Computed properties of Ti4Mo2CoNi (I4/mmm)

Ti4Mo2CoNi was derived from Ti2MoPd (P4/mmm) by replacing Pd by Ni, then replacing 50% of the Ni by Co in an ordered pattern.

Structure relaxed by r2SCAN in our DFT code. Also run on that structure: the hybrid HSE06 (our DFT code). Relaxed separately: PBEsol (our DFT code) and the machine-learned potential SevenNet-l3i5.

Computing times, on virtual CPUs of a shared AMD EPYC server
Method | k-points | One run
r2SCAN (our DFT code) | 9×9×9 | 69 s on 1 CPU
r2SCAN (VASP) | 9×9×9 | not given
PBEsol (our DFT code) | 9×9×9 | 42 s on 1 CPU
r2SCAN+SOC (VASP) | 9×9×9 | not given
LAK (VASP) | 9×9×9 | not given
MS-PBEl (VASP) | 9×9×9 | not given
HSE06 (our DFT code) | 7×7×7 | 1.7 min on 6 CPUs
RPA@PBEsol (VASP) | n/a | not given
SevenNet-l3i5 | n/a | under 1 s on 1 CPU
One run is the wall time to compute the 8-atom cell from scratch, at fixed geometry with those k-points, plus any analysis of its bands, orbitals and charges, which differs between methods. The RPA's time for a cell covers about twenty starts of its program, on the primitive cell and several k-meshes, which count as one run.

The properties listed below are for a state with no moment on Co or Ni. HSE06 tends to make a metal's bands too wide and its moments too large, so a GGA is often nearer to measurement. The density of states is a broadened average over interpolated bands, and can be 20% or more from the value at the Fermi level itself.

The crystal is tetragonal, I4/mmm (No. 139), with a = 4.361 Å, c = 12.148 Å. Its sites are Ti 8g (0, 1/2, 0.1220); Mo 4e (0, 0, 0.2504); Co 2b (0, 0, 1/2); Ni 2a (0, 0, 0).

Formation energy (eV/atom): r2SCAN gives −0.223, PBEsol gives −0.272, SevenNet-l3i5 gives −0.369
Volume per atom (Å³): r2SCAN gives 14.44, PBEsol gives 14.11, SevenNet-l3i5 gives 14.53
Bulk modulus (GPa): PBEsol gives 182, SevenNet-l3i5 gives 187
Density of states within 0.4 eV of E_F (states/eV per atom): r2SCAN gives 0.89, HSE06 gives 0.68, PBEsol gives 0.92
Shear modulus (GPa): PBEsol gives 53, SevenNet-l3i5 gives 52
Debye temperature from elasticity (K): PBEsol gives 373, SevenNet-l3i5 gives 373

It has no band gap in r2SCAN, and the states at the Fermi level are mainly Ti d and Mo d. It has none in HSE06 either.

At 0 K, PBEsol finds no imaginary vibration at the zone centre. Its r2SCAN energy of mixing from Ti2MoNi and Ti2MoCo in the P4/mmm structure is +26 meV/atom. The RPA's numerical error is about 5 meV per atom in a crystal with a clear gap and 15 in one without (40 in a magnetic metal), or at times three times that, so it doesn't resolve smaller differences. Its formation energies count from magnetic elements whose own energies can be 0.1 to 0.2 eV per atom off. In RPA@PBEsol (VASP), at the r2SCAN geometry and so with some strain energy, this crystal's formation energy from the elements is −0.220 eV/atom.